Computed properties of SrRuAgP (P4/nmm)

The starting structure is a calculated one from the Alexandria database (agm005215404).

Method
The geometry is from r2SCAN (VASP, 450 eV cutoff) under symmetry constraints. Single-point runs followed with the hybrid HSE06 (VASP). Values from PBEsol (GPAW) and the machine-learned potential MACE-MPA-0 follow a separate relaxation.

Computing times, on virtual CPUs of a shared Intel Xeon server
Method | k-points | One run
r2SCAN (VASP) | 10×10×4 | not given
r2SCAN (GPAW) | 10×10×4 | 5.4 min on 8 CPUs
PBEsol (GPAW) | 10×10×4 | 1.9 min on 8 CPUs
OFR2 (VASP) | 10×10×4 | not given
r2SCAN+rVV10 (VASP) | 10×10×4 | not given
mBEEF (VASP) | 10×10×4 | not given
HSE06 (VASP) | 10×10×4 | not given
MACE-MPA-0 | n/a | under 1 s on 1 CPU
One run is the wall time to compute the 8-atom cell from scratch, at fixed geometry with those k-points, plus any analysis of its bands, orbitals and charges, which differs between methods. HSE06 (VASP) takes its exact exchange from every second k-point along each axis.

The formation energy's elemental references include orthorhombic P. HSE06 tends to make a metal's bands too wide and its moments too large, so a GGA is often nearer to measurement. The density of states is a broadened average over interpolated bands, and can be 20% or more from the value at the Fermi level itself.

Structure
The crystal is tetragonal (P4/nmm). Its primitive cell in extended XYZ format, in Å:
8
Lattice="3.9984 0 0 0 3.9984 0 0 0 10.9074" pbc="T T T"
P 1.999 0 9.734
P 0 1.999 1.173
Sr 1.999 0 2.73
Sr 0 1.999 8.177
Ru 0 0 0
Ru 1.999 1.999 0
Ag 0 0 5.454
Ag 1.999 1.999 5.454

Properties
Formation energy (eV/atom): r2SCAN gives −0.709, PBEsol gives −0.633, MACE-MPA-0 gives −0.653
Volume per atom (Å³): r2SCAN gives 21.80, PBEsol gives 21.20, MACE-MPA-0 gives 22.38
Bulk modulus (GPa): MACE-MPA-0 gives 59
Density of states at E_F (states/eV per atom): r2SCAN gives 0.44, HSE06 gives 0.33, PBEsol gives 0.48

It has no band gap in r2SCAN. It has none in HSE06 either.

Stability
At 0 K, MACE-MPA-0 finds a vibration that is very soft or unstable.